Relaxed structures: HfNb6MoN8

In HfNb6MoN8, one Nb atom in 12 (site 3 of 6) was replaced by V or Ta. All runs used one cell of 32 atoms, in which the atoms and the lattice relaxed.

HfNb6MoN8 (Pmm2), relaxed in r2SCAN:
{"group": "Pmm2", "cell": {"a": 2.973, "b": 5.582, "c": 10.302}, "sites": [["Hf", "1b", 0, 0.5, 0.8339], ["Mo", "1c", 0.5, 0, 0.9172], ["N", "2g", 0, 0.2407, 0.9998], ["N", "2g", 0, 0.2479, 0.4993], ["N", "2h", 0.5, 0.2421, 0.7515], ["N", "2h", 0.5, 0.2476, 0.2501], ["Nb", "1a", 0, 0, 0.1641], ["Nb", "1a", 0, 0, 0.6684], ["Nb", "1b", 0, 0.5, 0.3333], ["Nb", "1c", 0.5, 0, 0.4167], ["Nb", "1d", 0.5, 0.5, 0.0859], ["Nb", "1d", 0.5, 0.5, 0.579]]}

HfNb6MoN8 (Pmm2), relaxed in PBEsol:
{"group": "Pmm2", "cell": {"a": 2.964, "b": 5.506, "c": 10.264}, "sites": [["Hf", "1d", 0.5, 0.5, 0.8337], ["Mo", "1a", 0, 0, 0.9168], ["N", "2g", 0, 0.2424, 0.7509], ["N", "2g", 0, 0.2484, 0.2503], ["N", "2h", 0.5, 0.2418, 0.0001], ["N", "2h", 0.5, 0.2484, 0.4995], ["Nb", "1a", 0, 0, 0.4168], ["Nb", "1b", 0, 0.5, 0.0859], ["Nb", "1b", 0, 0.5, 0.5795], ["Nb", "1c", 0.5, 0, 0.1642], ["Nb", "1c", 0.5, 0, 0.6683], ["Nb", "1d", 0.5, 0.5, 0.3334]]}

HfNb6MoN8 (Pmm2), relaxed in HSE06:
{"group": "Pmm2", "cell": {"a": 2.955, "b": 5.55, "c": 10.242}, "sites": [["Hf", "1d", 0.5, 0.5, 0.8339], ["Mo", "1a", 0, 0, 0.9172], ["N", "2g", 0, 0.2406, 0.7512], ["N", "2g", 0, 0.2473, 0.2504], ["N", "2h", 0.5, 0.2386, 0.0001], ["N", "2h", 0.5, 0.2477, 0.4991], ["Nb", "1a", 0, 0, 0.4168], ["Nb", "1b", 0, 0.5, 0.0861], ["Nb", "1b", 0, 0.5, 0.5787], ["Nb", "1c", 0.5, 0, 0.1644], ["Nb", "1c", 0.5, 0, 0.668], ["Nb", "1d", 0.5, 0.5, 0.3332]]}

HfNb6MoN8 (Pmm2), relaxed in HISS:
{"group": "Pmm2", "cell": {"a": 2.944, "b": 5.552, "c": 10.199}, "sites": [["Hf", "1d", 0.5, 0.5, 0.8339], ["Mo", "1a", 0, 0, 0.9174], ["N", "2g", 0, 0.2403, 0.7514], ["N", "2g", 0, 0.2467, 0.2505], ["N", "2h", 0.5, 0.2373, 0.0001], ["N", "2h", 0.5, 0.2471, 0.499], ["Nb", "1a", 0, 0, 0.4168], ["Nb", "1b", 0, 0.5, 0.0862], ["Nb", "1b", 0, 0.5, 0.5785], ["Nb", "1c", 0.5, 0, 0.1645], ["Nb", "1c", 0.5, 0, 0.6679], ["Nb", "1d", 0.5, 0.5, 0.3331]]}

V substituting for Nb (site 3 of 6) in HfNb6MoN8 (Pmm2), 1 in 12, relaxed in r2SCAN:
{"group": "Fmm2", "cell": {"a": 5.925, "b": 11.116, "c": 20.524}, "sites": [["Hf", "8b", 0.25, 0.25, 0.4169], ["Mo", "4a", 0, 0, 0.4587], ["Mo", "4a", 0, 0, 0.9585], ["N", "8c", 0, 0.1208, 0.8752], ["N", "8c", 0, 0.121, 0.3753], ["N", "8c", 0, 0.1221, 0.1268], ["N", "8c", 0, 0.1238, 0.6254], ["N", "16e", 0.2463, 0.1223, 0.2487], ["N", "16e", 0.25, 0.12, 0.5002], ["Nb", "4a", 0, 0, 0.7089], ["Nb", "8b", 0.25, 0.25, 0.1669], ["Nb", "8c", 0, 0.2494, 0.0433], ["Nb", "8c", 0, 0.2498, 0.2891], ["Nb", "8d", 0.2478, 0, 0.0833], ["Nb", "8d", 0.2491, 0, 0.3327], ["V", "4a", 0, 0, 0.2083]]}

V substituting for Nb (site 3 of 6) in HfNb6MoN8 (Pmm2), 1 in 12, relaxed in PBEsol:
{"group": "Fmm2", "cell": {"a": 5.906, "b": 10.969, "c": 20.444}, "sites": [["Hf", "8b", 0.25, 0.25, 0.0832], ["Mo", "4a", 0, 0, 0.0417], ["Mo", "4a", 0, 0, 0.5414], ["N", "8c", 0, 0.121, 0.1252], ["N", "8c", 0, 0.1211, 0.6249], ["N", "8c", 0, 0.1222, 0.8728], ["N", "8c", 0, 0.1241, 0.3745], ["N", "16e", 0.2452, 0.1224, 0.7513], ["N", "16e", 0.2499, 0.1207, 0.4996], ["Nb", "4a", 0, 0, 0.2912], ["Nb", "8b", 0.25, 0.25, 0.333], ["Nb", "8c", 0, 0.2493, 0.9567], ["Nb", "8c", 0, 0.2499, 0.2108], ["Nb", "8d", 0.248, 0, 0.9167], ["Nb", "8d", 0.249, 0, 0.6673], ["V", "4a", 0, 0, 0.7917]]}

V substituting for Nb (site 3 of 6) in HfNb6MoN8 (Pmm2), 1 in 12, relaxed in HSE06:
{"group": "Fmm2", "cell": {"a": 5.885, "b": 11.058, "c": 20.403}, "sites": [["Hf", "8b", 0.25, 0.25, 0.417], ["Mo", "4a", 0, 0, 0.4588], ["Mo", "4a", 0, 0, 0.9585], ["N", "8c", 0, 0.12, 0.875], ["N", "8c", 0, 0.1202, 0.3752], ["N", "8c", 0, 0.122, 0.1268], ["N", "8c", 0, 0.1236, 0.6256], ["N", "16e", 0.247, 0.1223, 0.2487], ["N", "16e", 0.2499, 0.1189, 0.0004], ["Nb", "4a", 0, 0, 0.7091], ["Nb", "8b", 0.25, 0.25, 0.1668], ["Nb", "8c", 0, 0.2496, 0.0433], ["Nb", "8c", 0, 0.2496, 0.289], ["Nb", "8d", 0.2474, 0, 0.0834], ["Nb", "8d", 0.249, 0, 0.3324], ["V", "4a", 0, 0, 0.2083]]}

V substituting for Nb (site 3 of 6) in HfNb6MoN8 (Pmm2), 1 in 12, relaxed in HISS:
{"group": "Fmm2", "cell": {"a": 5.866, "b": 11.057, "c": 20.316}, "sites": [["Hf", "8b", 0.25, 0.25, 0.4169], ["Mo", "4a", 0, 0, 0.4589], ["Mo", "4a", 0, 0, 0.9586], ["N", "8c", 0, 0.1198, 0.8751], ["N", "8c", 0, 0.12, 0.3753], ["N", "8c", 0, 0.122, 0.1264], ["N", "8c", 0, 0.1233, 0.6256], ["N", "16e", 0.2482, 0.1222, 0.2487], ["N", "16e", 0.2498, 0.1183, 0.0005], ["Nb", "4a", 0, 0, 0.7093], ["Nb", "8b", 0.25, 0.25, 0.1668], ["Nb", "8c", 0, 0.2494, 0.289], ["Nb", "8c", 0, 0.2497, 0.0432], ["Nb", "8d", 0.247, 0, 0.0835], ["Nb", "8d", 0.249, 0, 0.3323], ["V", "4a", 0, 0, 0.2082]]}

Ta substituting for Nb (site 3 of 6) in HfNb6MoN8 (Pmm2), 1 in 12, relaxed in r2SCAN:
{"group": "Fmm2", "cell": {"a": 5.944, "b": 11.168, "c": 20.598}, "sites": [["Hf", "8b", 0.25, 0.25, 0.4169], ["Mo", "4a", 0, 0, 0.4586], ["Mo", "4a", 0, 0, 0.9586], ["N", "8c", 0, 0.1211, 0.8757], ["N", "8c", 0, 0.1212, 0.3758], ["N", "8c", 0, 0.1233, 0.1258], ["N", "8c", 0, 0.124, 0.625], ["N", "16e", 0.2474, 0.1234, 0.2493], ["N", "16e", 0.25, 0.1204, 0.4999], ["Nb", "4a", 0, 0, 0.708], ["Nb", "8b", 0.25, 0.25, 0.1666], ["Nb", "8c", 0, 0.2493, 0.7894], ["Nb", "8c", 0, 0.2498, 0.0431], ["Nb", "8d", 0.2494, 0, 0.5821], ["Nb", "8d", 0.2496, 0, 0.3344], ["Ta", "4a", 0, 0, 0.2084]]}

Ta substituting for Nb (site 3 of 6) in HfNb6MoN8 (Pmm2), 1 in 12, relaxed in PBEsol:
{"group": "Fmm2", "cell": {"a": 5.927, "b": 11.017, "c": 20.522}, "sites": [["Hf", "8b", 0.25, 0.25, 0.4168], ["Mo", "4a", 0, 0, 0.4584], ["Mo", "4a", 0, 0, 0.9584], ["N", "8c", 0, 0.1212, 0.8754], ["N", "8c", 0, 0.1214, 0.3754], ["N", "8c", 0, 0.1237, 0.1258], ["N", "8c", 0, 0.1243, 0.6251], ["N", "16e", 0.2479, 0.1237, 0.2495], ["N", "16e", 0.2499, 0.121, 0.5], ["Nb", "4a", 0, 0, 0.708], ["Nb", "8b", 0.25, 0.25, 0.1667], ["Nb", "8c", 0, 0.2493, 0.7896], ["Nb", "8c", 0, 0.2499, 0.0431], ["Nb", "8d", 0.2494, 0, 0.582], ["Nb", "8d", 0.2497, 0, 0.3343], ["Ta", "4a", 0, 0, 0.2084]]}

Ta substituting for Nb (site 3 of 6) in HfNb6MoN8 (Pmm2), 1 in 12, relaxed in HSE06:
{"group": "Fmm2", "cell": {"a": 5.909, "b": 11.107, "c": 20.482}, "sites": [["Hf", "8b", 0.25, 0.25, 0.4169], ["Mo", "4a", 0, 0, 0.4587], ["Mo", "4a", 0, 0, 0.9586], ["N", "8c", 0, 0.1203, 0.8757], ["N", "8c", 0, 0.1204, 0.3757], ["N", "8c", 0, 0.1233, 0.1258], ["N", "8c", 0, 0.1238, 0.6252], ["N", "16e", 0.2479, 0.1235, 0.2493], ["N", "16e", 0.25, 0.1193, 0.5], ["Nb", "4a", 0, 0, 0.708], ["Nb", "8b", 0.25, 0.25, 0.1666], ["Nb", "8c", 0, 0.2494, 0.7893], ["Nb", "8c", 0, 0.2499, 0.0431], ["Nb", "8d", 0.2493, 0, 0.5821], ["Nb", "8d", 0.2497, 0, 0.3343], ["Ta", "4a", 0, 0, 0.2084]]}

Ta substituting for Nb (site 3 of 6) in HfNb6MoN8 (Pmm2), 1 in 12, relaxed in HISS:
{"group": "Fmm2", "cell": {"a": 5.889, "b": 11.111, "c": 20.393}, "sites": [["Hf", "8b", 0.25, 0.25, 0.4169], ["Mo", "4a", 0, 0, 0.4587], ["Mo", "4a", 0, 0, 0.9587], ["N", "8c", 0, 0.1202, 0.8757], ["N", "8c", 0, 0.1203, 0.3758], ["N", "8c", 0, 0.1231, 0.1258], ["N", "8c", 0, 0.1236, 0.6252], ["N", "16e", 0.2478, 0.1232, 0.2492], ["N", "16e", 0.25, 0.1187, 0.5], ["Nb", "4a", 0, 0, 0.7079], ["Nb", "8b", 0.25, 0.25, 0.1665], ["Nb", "8c", 0, 0.2494, 0.7892], ["Nb", "8c", 0, 0.2499, 0.0431], ["Nb", "8d", 0.2493, 0, 0.5822], ["Nb", "8d", 0.2497, 0, 0.3342], ["Ta", "4a", 0, 0, 0.2084]]}
